Relaxed structures: Sc4Co7Ge6

A uniaxial stress strained Sc4Co7Ge6 along [111]. Positive strain is tensile. Indices refer to the conventional cell of the ordered crystal (Im-3m). The atoms and the rest of the lattice relaxed, so that the only stress is the imposed one.

Sc4Co7Ge6 (Im-3m), -0.8% uniaxial strain along [111], relaxed in LDA:
{"group": "R-3m", "cell": {"a": 10.854, "c": 6.581}, "sites": [["Co", "3a", 0, 0, 0], ["Co", "18g", 0, 0.2503, 0.5], ["Ge", "18h", 0.1054, 0.2109, 0.2108], ["Sc", "3b", 0, 0, 0.5], ["Sc", "9d", 0, 0.5, 0.5]]}

Sc4Co7Ge6 (Im-3m), +0.8% uniaxial strain along [111], relaxed in LDA:
{"group": "R-3m", "cell": {"a": 10.814, "c": 6.687}, "sites": [["Co", "3a", 0, 0, 0], ["Co", "18g", 0, 0.2497, 0.5], ["Ge", "18h", 0.1055, 0.2111, 0.2112], ["Sc", "3b", 0, 0, 0.5], ["Sc", "9d", 0, 0.5, 0.5]]}

Sc4Co7Ge6 (Im-3m), +1.6% uniaxial strain along [111], relaxed in LDA:
{"group": "R-3m", "cell": {"a": 10.796, "c": 6.74}, "sites": [["Co", "3a", 0, 0, 0], ["Co", "18g", 0, 0.2495, 0.5], ["Ge", "18h", 0.1056, 0.2112, 0.2114], ["Sc", "3b", 0, 0, 0.5], ["Sc", "9d", 0, 0.5, 0.5]]}

Sc4Co7Ge6 (Im-3m), +1.6% uniaxial strain along [111], other dimensions held, relaxed in LDA:
{"group": "R-3m", "cell": {"a": 10.834, "c": 6.74}, "sites": [["Co", "3a", 0, 0, 0], ["Co", "18g", 0, 0.2496, 0.5], ["Ge", "18h", 0.1057, 0.2114, 0.2116], ["Sc", "3b", 0, 0, 0.5], ["Sc", "9d", 0, 0.5, 0.5]]}
